Relaxed structures: KNaSe

In KNaSe, one Se atom in 8 was replaced by P, As or Sb. All runs used one cell of 24 atoms, in which the atoms and the lattice relaxed.

P substituting for Se in KNaSe (F-43m), 1 in 8, spin-polarized, relaxed in r2SCAN:
{"group": "F-43m", "cell": {"a": 14.604}, "sites": [["K", "16e", 0.1248, 0.1248, 0.6248], ["K", "16e", 0.125, 0.125, 0.125], ["Na", "16e", 0.125, 0.125, 0.375], ["Na", "16e", 0.1259, 0.1259, 0.8741], ["P", "4a", 0, 0, 0], ["Se", "4b", 0, 0, 0.5], ["Se", "24g", 0.0001, 0.25, 0.75]]}

As substituting for Se in KNaSe (F-43m), 1 in 8, spin-polarized, relaxed in r2SCAN:
{"group": "F-43m", "cell": {"a": 14.644}, "sites": [["As", "4a", 0, 0, 0], ["K", "16e", 0.1247, 0.1247, 0.6247], ["K", "16e", 0.1265, 0.1265, 0.1265], ["Na", "16e", 0.1244, 0.1244, 0.3756], ["Na", "16e", 0.1269, 0.1269, 0.8731], ["Se", "4b", 0, 0, 0.5], ["Se", "24g", 0.0005, 0.25, 0.75]]}

Sb substituting for Se in KNaSe (F-43m), 1 in 8, spin-polarized, relaxed in r2SCAN:
{"group": "F-43m", "cell": {"a": 14.751}, "sites": [["K", "16e", 0.1248, 0.1248, 0.6248], ["K", "16e", 0.1307, 0.1307, 0.1307], ["Na", "16e", 0.1226, 0.1226, 0.3774], ["Na", "16e", 0.1291, 0.1291, 0.8709], ["Sb", "4a", 0, 0, 0], ["Se", "4b", 0, 0, 0.5], ["Se", "24g", 0.0015, 0.25, 0.75]]}
